Computed properties of GeSeTe (P21/m)

The starting structure is a calculated one from the Alexandria database (agm002069067).

How was it computed?
The geometry is from rev-vdW-DF2 (VASP, 520 eV cutoff) under symmetry constraints. Values from LDA (GPAW) follow a separate relaxation.

Computing times, on virtual CPUs of a shared Intel Xeon server
Method | k-points | One run
rev-vdW-DF2 (VASP) | 7×10×6 | not given
LDA (GPAW) | 7×10×6 | 2.3 min on 8 CPUs
r2SCAN+rVV10 (VASP) | 7×10×6 | not given
rMS-RPBEl (VASP) | 7×10×6 | not given
HSE06 (VASP) | 6×8×6 | not given
One run is the wall time to compute the 6-atom cell from scratch, at fixed geometry with those k-points, plus any analysis of its bands, orbitals and charges, which differs between methods. HSE06 (VASP) takes its exact exchange from every second k-point along each axis.

Optical values are for the mean permittivity over polarisations, from direct transitions, broadened by 0.1 eV or more, and lack excitons, local fields and phonons. They have a k-mesh of their own (12×16×10), which can leave them a few per cent off. In tests on known crystals, the index and extinction at 193 nm were typically 0.1 off, and at times 0.6. The density of states is a broadened average over interpolated bands, and can be 20% or more from the value at the Fermi level itself.

Where are the atoms?
The crystal is monoclinic (P21/m). Its primitive cell in POSCAR format:
GeSeTe
1.0
6.1059 0 0.01
0 3.9254 0
-1.7039 0 6.7703
Ge Se Te
2 2 2
Direct
0.0064 0.75 0.209
0.9936 0.25 0.791
0.2487 0.75 0.9543
0.7513 0.25 0.0457
0.6788 0.75 0.5203
0.3212 0.25 0.4797

What does the calculation predict?
Property | Method and value
Formation energy (eV/atom) | rev-vdW-DF2 gives −0.102, LDA gives −0.105
Volume per atom (Å³) | rev-vdW-DF2 gives 27.06, LDA gives 24.74
Reflectance at 589 nm (%) | rev-vdW-DF2 gives 52.8
Refractive index at 589 nm | rev-vdW-DF2 gives 2.95
Extinction coefficient at 193 nm | rev-vdW-DF2 gives 2.04
Density of states at E_F (states/eV per atom) | rev-vdW-DF2 gives 0.08, LDA gives 0.13

It has no band gap in rev-vdW-DF2, and the states at the Fermi level are mainly Te p and Se p.